Crystal record: Ag3Ni2In (P-6m2)

Ag3Ni2In was built from Ag3Cu2In (P-6m2; itself made from Cu by substitution) by replacing Cu by Ni.

Structure relaxed by PBEsol in the program VASP. Relaxed separately: the machine-learned potential PET-OMat-S.

Computing times, on virtual CPUs of a shared Intel Xeon server
Method | k-points | One run
PBEsol (VASP) | 15×15×3 | 75 s on 1 CPU
PET-OMat-S | n/a | under 1 s on 1 CPU
One run is the wall time to compute the 6-atom cell from scratch, at fixed geometry with those k-points, plus any analysis of its bands, orbitals and charges, which differs between methods.

A machine-learned potential finds that this structure, once disturbed, distorts and gains at least 15 meV per atom. In a related crystal, the density of states at E_F still moved on a denser k-mesh. The properties listed below are for a state with no moment on Ni. The density of states is a broadened average over interpolated bands, and can be 20% or more from the value at the Fermi level itself.

The crystal is hexagonal (P-6m2). Its primitive cell in POSCAR format:
Ag3Ni2In
1.0
2.868 0 0
-1.434 2.4838 0
0 0 12.91
Ni Ag In
2 3 1
Direct
0.3333 0.6667 0.6574
0.3333 0.6667 0.3426
0.6667 0.3333 0.8182
0.3333 0.6667 0
0.6667 0.3333 0.1818
0.6667 0.3333 0.5

Formation energy (eV/atom): PBEsol gives 0.150, PET-OMat-S gives 0.156
Volume per atom (Å³): PBEsol gives 15.33, PET-OMat-S gives 16.29
Bulk modulus (GPa): PET-OMat-S gives 98
Density of states at E_F (states/eV per atom): PBEsol gives 0.61

It has no band gap in PBEsol, and the states at the Fermi level are mainly Ni d.

At 0 K, PET-OMat-S finds it unstable, with imaginary vibration in a supercell of 24 atoms (down to 65i cm⁻¹). In PBEsol it is unstable against its elements.